LiPbOI (C2/m)

The starting structure is that of HPbOCl (C2/m), with Cl replaced by I and H replaced by Li.

The geometry is from PBE (Quantum ESPRESSO, 80 Ry cutoff) under symmetry constraints. Single-point runs followed with the hybrid HSE06@PBE (GPAW). Values from the machine-learned potential MACE-MPA-0 follow a separate relaxation.

Computing times, on virtual CPUs of a shared server
Method | k-points | One run
PBE (Quantum ESPRESSO) | 7×7×4 | 8.7 min on 8 CPUs
r2SCAN+rVV10 (VASP) | 7×7×4 | not given
HSE06@PBE (GPAW) | 4×4×2 | not given
MACE-MPA-0 | n/a | under 1 s on 1 CPU
One run is the wall time to compute the 8-atom cell from scratch, at fixed geometry with those k-points, plus any analysis of its bands, orbitals and charges, which differs between methods.

Spin-orbit coupling is left out of the properties listed below, though the crystal holds I and Pb. The formation energy's elemental references include the I2 molecule.

Band gap (eV): PBE gives 2.42, HSE06@PBE gives 3.26
Formation energy (eV/atom): PBE gives −1.250, MACE-MPA-0 gives −1.337
Volume per atom (Å³): PBE gives 26.29, MACE-MPA-0 gives 26.98
Bulk modulus (GPa): MACE-MPA-0 gives 18
Harmonic-mean electron mass (m_e): PBE gives 0.500

In PBE the gap is indirect; the valence edge is mainly O p and I p.

At 0 K, PBE in the program VASP finds no imaginary vibration at the zone centre.

data_LiPbOI
_symmetry_space_group_name_H-M 'C2/m'
_symmetry_Int_Tables_number 12
_cell_length_a 14.437
_cell_length_b 4.093
_cell_length_c 8.606
_cell_angle_alpha 90
_cell_angle_beta 124.21
_cell_angle_gamma 90
loop_
_atom_site_label
_atom_site_fract_x
_atom_site_fract_y
_atom_site_fract_z
Li1 0.1954 0 0.6173
O1 0.7548 0 0.1326
I1 0.5899 0 0.3568
Pb1 0.1486 0 0.0003